Relaxed structures: Pd3Al

The crystal structure of Pd3Al was changed from Pm-3m to Fm-3m or I4/mmm. The composition was held, and the atoms and the lattice relaxed within each structure's symmetry.

Pd3Al (Fm-3m), unstable to distortion according to a learned potential, relaxed in PBEsol (GPAW):
{"group": "Fm-3m", "cell": {"a": 6.133}, "sites": [["Al", "4b", 0, 0, 0.5], ["Pd", "4a", 0, 0, 0], ["Pd", "8c", 0.25, 0.25, 0.25]]}

Pd3Al (I4/mmm), unstable to distortion according to a learned potential, relaxed in PBEsol (GPAW):
{"group": "I4/mmm", "cell": {"a": 3.977, "c": 7.263}, "sites": [["Al", "2b", 0, 0, 0.5], ["Pd", "2a", 0, 0, 0], ["Pd", "4d", 0, 0.5, 0.25]]}
